Ba2HgAs2 (Cmc21)

Ba2HgAs2 was modelled from Ba2MgAs2 (Cmc21) by replacing Mg by Hg.

The geometry is from r2SCAN (VASP, 520 eV cutoff) under symmetry constraints. Single-point runs followed with the hybrid HSE06 (VASP). Values from PBEsol (VASP) and the machine-learned potential PET-OMat-S follow a separate relaxation.

Computing times, on virtual CPUs of a shared Intel Xeon server
Method | k-points | One run
r2SCAN (VASP) | 7×4×7 | not given
r2SCAN (GPAW) | 7×4×7 | 10 min on 8 CPUs
PBEsol (VASP) | 7×4×7 | not given
r2SCAN+D3(BJ) (VASP) | 7×4×7 | not given
MS1 (VASP) | 7×4×7 | not given
HSE06 (VASP) | 4×2×4 | not given
r2SCAN0 (VASP) | 4×2×4 | not given
PET-OMat-S | n/a | under 1 s on 1 CPU
One run is the wall time to compute the 10-atom cell from scratch, at fixed geometry with those k-points, plus any analysis of its bands, orbitals and charges, which differs between methods.

Spin-orbit coupling is left out of the properties listed below, though the crystal holds Hg.

Property | Method and value
Band gap (eV) | r2SCAN gives 0.35, HSE06 gives 0.63, PBEsol gives 0.10
Formation energy (eV/atom) | r2SCAN gives −1.087, PBEsol gives −0.933, PET-OMat-S gives −0.870
Volume per atom (Å³) | r2SCAN gives 32.87, PBEsol gives 31.42, PET-OMat-S gives 33.68
Bulk modulus (GPa) | PET-OMat-S gives 33

In r2SCAN the gap is direct; the valence edge is mainly As p; the conduction edge is mainly As p, Hg s and As s. r2SCAN0 typically makes a semiconductor's gap 0.7 eV too wide. The hybrid r2SCAN0 in the program VASP disagrees on the band gap, giving 1.31 eV.

At 0 K, PET-OMat-S finds no imaginary vibration in a supercell of 40 atoms.

The crystal is orthorhombic (Cmc21). Its primitive cell in POSCAR format:
Ba2HgAs2
1.0
4.6204 0 0
0 0 8.0933
2.3102 -8.7888 0
Hg As Ba
2 4 4
Direct
0.4023 0.6431 0.1955
0.5977 0.1431 0.8045
0.172 0.2326 0.6559
0.828 0.7326 0.3441
0.4368 0.2932 0.1264
0.5632 0.7932 0.8736
0.035 0.4949 0.9299
0.965 0.9949 0.0701
0.2042 0.8376 0.5916
0.7958 0.3376 0.4084